Ag3In5 (Pmmm)

Ag3In5 was derived from Ag3Sn5 (Pmmm; itself made from Ag3In by substitution) by replacing Sn by In.

Method
The geometry is from r2SCAN (our DFT code, 500 eV cutoff) under symmetry constraints. Values from PBEsol (our DFT code) and the machine-learned potential PET-MAD-S 1.6 follow a separate relaxation.

Computing times, on virtual CPUs of a shared AMD EPYC server
Method | k-points | One run
r2SCAN (our DFT code) | 9×9×4 | 78 s on 1 CPU
r2SCAN (VASP) | 9×9×4 | not given
PBEsol (our DFT code) | 9×9×4 | 64 s on 1 CPU
r2SCAN+SOC (our DFT code) | 9×9×4 | 88 s on 2 CPUs
HSE06 (our DFT code) | 7×7×3 | 52 s on 4 CPUs
PET-MAD-S 1.6 | n/a | under 1 s on 1 CPU
One run is the wall time to compute the 8-atom cell from scratch, at fixed geometry with those k-points, plus any analysis of its bands, orbitals and charges, which differs between methods.

A machine-learned potential finds that this structure, once disturbed, distorts and gains at least 18 meV per atom. The density of states is a broadened average over interpolated bands, and can be 20% or more from the value at the Fermi level itself.

Properties
Formation energy (eV/atom): r2SCAN gives 0.033, PBEsol gives 0.030, PET-MAD-S 1.6 gives 0.014
Volume per atom (Å³): r2SCAN gives 21.90, PBEsol gives 21.21, PET-MAD-S 1.6 gives 21.63
Bulk modulus (GPa): PET-MAD-S 1.6 gives 51
Density of states at E_F (states/eV per atom): r2SCAN gives 0.33, PBEsol gives 0.35
Highest phonon at Γ (cm⁻¹): PBEsol gives 137, PET-MAD-S 1.6 gives 139

It has no band gap in r2SCAN, and the states at the Fermi level are mainly In p and In s. It has none in HSE06 either.

Stability
At 0 K, PBEsol finds almost no stiffness against one strain. In r2SCAN it is unstable against its elements.

Structure
The crystal is orthorhombic (Pmmm). Its primitive cell in POSCAR format:
Ag3In5
1.0
4.3712 0 0
0 4.473 0
0 0 8.9597
Ag In
3 5
Direct
0.5 0.5 0
0.5 0 0.226
0.5 0 0.774
0 0.5 0.237
0 0 0
0.5 0.5 0.5
0 0.5 0.763
0 0 0.5